Computed properties of Ru2Ni3 (Immm)

This crystal was derived from Rh2Ni3 (Immm) by replacing Rh by Ru.

We optimised the atoms and lattice with plane-wave PBEsol in VASP, keeping the symmetry. For comparison we relaxed it with the machine-learned potential PET-OMat-S.

Computing times, on virtual CPUs of a shared Intel Xeon server
Method | k-points | One run
PBEsol (VASP) | 15×15×15 | not given
r2SCAN (VASP) | 15×15×15 | not given
RPA@r2SCAN (VASP) | n/a | not given
PET-OMat-S | n/a | under 1 s on 1 CPU
PBEsol+DMFT (w2dynamics) | 14×14×14 | 8.3 min on 16 CPUs
One run is the wall time to compute the 5-atom cell from scratch, at fixed geometry with those k-points, plus any analysis of its bands, orbitals and charges, which differs between methods. The RPA's time for a cell covers about twenty starts of its program, on the primitive cell and several k-meshes, which count as one run. DMFT's k-points and times are for primitive cells, which can have fewer atoms, and one run covers its bands and all the iterations of its loop.

The properties listed below are for a state with no moment on Ni. The density of states is a broadened average over interpolated bands, and can be 20% or more from the value at the Fermi level itself.

data_Ru2Ni3
_symmetry_space_group_name_H-M 'Immm'
_symmetry_Int_Tables_number 71
_cell_length_a 2.555
_cell_length_b 3.597
_cell_length_c 12.628
_cell_angle_alpha 90
_cell_angle_beta 90
_cell_angle_gamma 90
loop_
_atom_site_label
_atom_site_fract_x
_atom_site_fract_y
_atom_site_fract_z
Ni1 0 0 0
Ni2 0 0 0.1996
Ru1 0 0 0.4

Property | Method and value
Formation energy (eV/atom) | PBEsol gives 0.116, PET-OMat-S gives 0.114
Volume per atom (Å³) | PBEsol gives 11.61, PET-OMat-S gives 12.01
Bulk modulus (GPa) | PET-OMat-S gives 229
Density of states at E_F (states/eV per atom) | PBEsol gives 1.32

It has no band gap in PBEsol, and the states at the Fermi level are mainly Ni d and Ru d. Dynamical mean-field theory (PBEsol+DMFT in w2dynamics; U = 8.5 eV and J = 0.93 eV on Ni d; U = 4.7 eV and J = 0.62 eV on Ru d) describes the paramagnet at 600 K. Such results depend on U and J. The paramagnet is a Fermi liquid. It has a mass enhancement of 1.4 and no large unscreened d moment.

At 0 K, PET-OMat-S finds no imaginary vibration in a supercell of 80 atoms. In PBEsol it is unstable against its elements. The RPA's numerical error is about 5 meV per atom in a crystal with a clear gap and 15 in one without, or at times three times that, so it doesn't resolve smaller differences. Its formation energies count from magnetic elements whose own energies can be 0.1 to 0.2 eV per atom off. In RPA@r2SCAN (VASP), at the PBEsol geometry and so with some strain energy, this crystal's formation energy from the elements is 0.127 eV/atom.